Relaxed structures: Pd2Cu7

Films of Pd2Cu7 were cut with (0001) or (10-10) faces. Each has the bulk's composition, and bare surfaces. Indices refer to the conventional cell of the ordered crystal (P-31m). On the cubic axes of the simpler crystal in which Cu and Pd aren't told apart, (0001) is of the type {111} and (10-10) is of the type {110}. The in-plane lattice was held at the bulk's, and all atoms relaxed.

The (0001) surface of Pd2Cu7 (P-31m), 12.5 Å film, relaxed in r2SCAN:
18
Lattice="4.5267 0 0 -2.2634 3.9202 0 0 0 23.486" pbc="T T F"
Cu 3.04 0 6.502
Cu 0.743 1.288 6.502
Cu -1.52 2.633 6.502
Cu 0 0 8.611
Pd 2.263 1.307 8.613
Pd 0 2.613 8.613
Cu 1.491 0 10.745
Cu -0.745 1.291 10.745
Cu 1.518 2.629 10.745
Cu 3.036 0 12.741
Cu 0.745 1.291 12.741
Cu -1.518 2.629 12.741
Cu 0 0 14.875
Pd 2.263 1.307 14.873
Pd 0 2.613 14.873
Cu 1.487 0 16.984
Cu -0.743 1.288 16.984
Cu 1.52 2.633 16.984

The (0001) surface of Pd2Cu7 (P-31m), 12.5 Å film, relaxed in PBEsol:
18
Lattice="4.5022 0 0 -2.2511 3.899 0 0 0 23.486" pbc="T T F"
Cu 3.021 0 6.523
Cu 0.741 1.283 6.523
Cu -1.511 2.616 6.523
Cu 0 0 8.623
Pd 2.251 1.3 8.625
Pd 0 2.599 8.625
Cu 1.484 0 10.747
Cu -0.742 1.285 10.747
Cu 1.509 2.614 10.747
Cu 3.018 0 12.739
Cu 0.742 1.285 12.739
Cu -1.509 2.614 12.739
Cu 0 0 14.863
Pd 2.251 1.3 14.861
Pd 0 2.599 14.861
Cu 1.481 0 16.963
Cu -0.741 1.283 16.963
Cu 1.511 2.616 16.963

The (10-10) surface of Pd2Cu7 (P-31m), 7.8 Å film, relaxed in r2SCAN:
18
Lattice="4.5267 0 0 0 6.2649 0 0 0 19.4984" pbc="T T F"
Pd 0 0 6.394
Cu 1.533 2.097 6.702
Cu 2.993 4.168 6.702
Cu 2.263 0 7.76
Cu 3.775 2.109 7.775
Cu 0.752 4.156 7.775
Pd 0 0 9.038
Cu 1.53 2.128 9.125
Cu 2.997 4.137 9.125
Cu 3.793 2.128 10.373
Cu 0.734 4.137 10.373
Pd 2.263 0 10.46
Cu 0 0 11.738
Cu 1.511 2.109 11.723
Cu 3.016 4.156 11.723
Cu 3.797 2.097 12.796
Cu 0.73 4.168 12.796
Pd 2.263 0 13.105

The (10-10) surface of Pd2Cu7 (P-31m), 7.8 Å film, relaxed in PBEsol:
18
Lattice="4.5022 0 0 0 6.2408 0 0 0 19.4984" pbc="T T F"
Pd 0 0 6.425
Cu 1.526 2.087 6.707
Cu 2.976 4.154 6.707
Cu 2.251 0 7.772
Cu 3.755 2.102 7.785
Cu 0.747 4.139 7.785
Pd 0 0 9.049
Cu 1.52 2.118 9.128
Cu 2.982 4.123 9.128
Pd 2.251 0 10.449
Cu 3.771 2.118 10.37
Cu 0.731 4.123 10.37
Cu 0 0 11.726
Cu 1.504 2.102 11.713
Cu 2.998 4.139 11.713
Cu 3.778 2.087 12.791
Cu 0.725 4.154 12.791
Pd 2.251 0 13.074
